Computed properties of Be2HgZnTeSe3 (Cm)

Be2HgZnTeSe3 was built from Be2HgZnTe4 (P3m1; itself made from ZnTe by substitution) by replacing 75% of the Te by Se in an ordered pattern.

Method
VASP relaxed the cell in r2SCAN, with PBE PAW potentials (Be, Zn, Se, Te, Hg), a 450 eV cutoff, Gaussian smearing of 0.02 eV. That geometry also served for the hybrid HSE06 (VASP).

Computing times, on virtual CPUs of a shared AMD EPYC server
Method | k-points | One run
r2SCAN (VASP) | 6×6×6 | 6.3 min on 16 CPUs
HSE06 (VASP) | 3×3×3 | 11 min on 16 CPUs
One run is the wall time to compute the 16-atom cell from scratch, at fixed geometry with those k-points, plus any analysis of its bands, orbitals and charges, which differs between methods.

Spin-orbit coupling is left out of the properties listed below, though the crystal holds Hg and Te.

Structure
data_Be2HgZnTeSe3
_symmetry_space_group_name_H-M 'Cm'
_symmetry_Int_Tables_number 8
_cell_length_a 27.634
_cell_length_b 3.978
_cell_length_c 6.876
_cell_angle_alpha 90
_cell_angle_beta 104.33
_cell_angle_gamma 90
loop_
_atom_site_label
_atom_site_fract_x
_atom_site_fract_y
_atom_site_fract_z
Be1 0.6332 0 0.2954
Be2 0.1279 0 0.7995
Be3 0.2436 0 0.561
Be4 0.7495 0 0.0991
Zn1 0.8735 0 0.5242
Zn2 0.3676 0 0.0459
Se1 0.1081 0 0.4391
Se2 0.6044 0 0.9408
Se3 0.7177 0 0.3811
Te1 0.2186 0 0.8885
Te2 0.3338 0 0.6621
Se4 0.8333 0 0.1687
Se5 0.963 0 0.6231
Se6 0.4585 0 0.1356
Hg1 0.0112 0 0.3359
Hg2 0.5059 0 0.8498

Stability
At 0 K, the machine-learned potential MACE-MPA-0+D3(BJ) finds a vibration that is very soft or unstable. Its r2SCAN energy of mixing from Be2HgZnTe4 and Be2HgZnSe4 in the P3m1 structure is +34 meV/atom.

Properties
Band gap (eV): r2SCAN gives 0.99, HSE06 gives 1.50
Formation energy (eV/atom): r2SCAN gives −0.536
Volume per atom (Å³): r2SCAN gives 22.88
Harmonic-mean electron mass (m_e): r2SCAN gives 0.151

In r2SCAN the gap is direct in this ordered cell; the valence edge is mainly Se p and Te p. PBEsol in the program VASP disagrees on the band gap, giving 0.57 eV.